Relaxed structures: Zr2CN

Films of Zr2CN with (11-20) faces were cut to different thicknesses. Each has the bulk's composition, and bare surfaces. Indices refer to the conventional cell of the ordered crystal (R-3m). On the cubic axes of the simpler crystal in which C and N aren't told apart, (11-20) is of the type {110}. The in-plane lattice was held at the bulk's, and all atoms relaxed.

Zr2CN (R-3m), relaxed in r2SCAN (VASP):
{"group": "R-3m", "cell": {"a": 3.288, "c": 16.139}, "sites": [["C", "3b", 0, 0, 0.5], ["N", "3a", 0, 0, 0], ["Zr", "6c", 0, 0, 0.249]]}

The (11-20) surface of Zr2CN (R-3m), 4.9 Å film, relaxed in r2SCAN (VASP):
12
Lattice="5.7044 0.0019 0 -1.897 5.3698 0 0 0 16.2636" pbc="T T F"
C 2.852 0.001 6.483
Zr 0.894 1.374 6.611
N -0.949 2.685 6.65
Zr 2.913 3.998 6.611
N 0 0 8.132
Zr 3.783 1.32 8.132
C 1.904 2.686 8.132
Zr 0.024 4.052 8.132
N -0.949 2.685 9.614
Zr 0.894 1.374 9.653
Zr 2.913 3.998 9.653
C 2.852 0.001 9.78

The (11-20) surface of Zr2CN (R-3m), 6.5 Å film, relaxed in r2SCAN (VASP):
16
Lattice="5.7044 0.0019 0 -1.897 5.3698 0 0 0 17.8954" pbc="T T F"
C 2.852 0.001 6.531
Zr 0.915 1.343 6.635
Zr 2.892 4.029 6.635
N -0.949 2.685 6.658
N 0 0 8.034
Zr 3.789 1.336 8.016
C 1.904 2.686 8.019
Zr 0.019 4.035 8.016
C 2.852 0.001 9.876
Zr 0.967 1.35 9.879
N -0.949 2.685 9.861
Zr 2.84 4.021 9.879
N 0 0 11.238
Zr 3.84 1.344 11.261
Zr -0.033 4.028 11.261
C 1.904 2.686 11.364

The (11-20) surface of Zr2CN (R-3m), 8.2 Å film, relaxed in r2SCAN (VASP):
20
Lattice="5.7044 0.0019 0 -1.897 5.3698 0 0 0 19.5273" pbc="T T F"
C 2.852 0.001 6.508
Zr 0.91 1.358 6.623
Zr 2.897 4.014 6.623
N -0.949 2.685 6.662
N 0 0 8.05
Zr 3.785 1.326 8.06
C 1.904 2.686 8.052
Zr 0.022 4.046 8.06
C 2.852 0.001 9.764
Zr 0.961 1.348 9.764
N -0.949 2.685 9.764
Zr 2.846 4.024 9.764
N 0 0 11.477
Zr 3.785 1.326 11.468
C 1.904 2.686 11.475
Zr 0.022 4.046 11.468
Zr 0.91 1.358 12.904
N -0.949 2.685 12.865
Zr 2.897 4.014 12.904
C 2.852 0.001 13.019

The (11-20) surface of Zr2CN (R-3m), 9.8 Å film, relaxed in r2SCAN (VASP):
24
Lattice="5.7044 0.0019 0 -1.897 5.3698 0 0 0 21.1591" pbc="T T F"
C 2.852 0.001 6.502
Zr 0.909 1.354 6.588
Zr 2.898 4.018 6.588
N -0.949 2.685 6.659
N 0 0 8.045
Zr 3.784 1.324 8.037
C 1.904 2.686 8.048
Zr 0.023 4.048 8.037
C 2.852 0.001 9.772
Zr 0.963 1.352 9.769
N -0.949 2.685 9.784
Zr 2.845 4.019 9.769
N 0 0 11.375
Zr 3.793 1.334 11.39
C 1.904 2.686 11.387
Zr 0.014 4.037 11.39
C 2.852 0.001 13.111
Zr 0.972 1.363 13.122
N -0.949 2.685 13.114
Zr 2.835 4.009 13.122
N 0 0 14.5
Zr 3.847 1.333 14.571
Zr -0.04 4.039 14.571
C 1.904 2.686 14.657
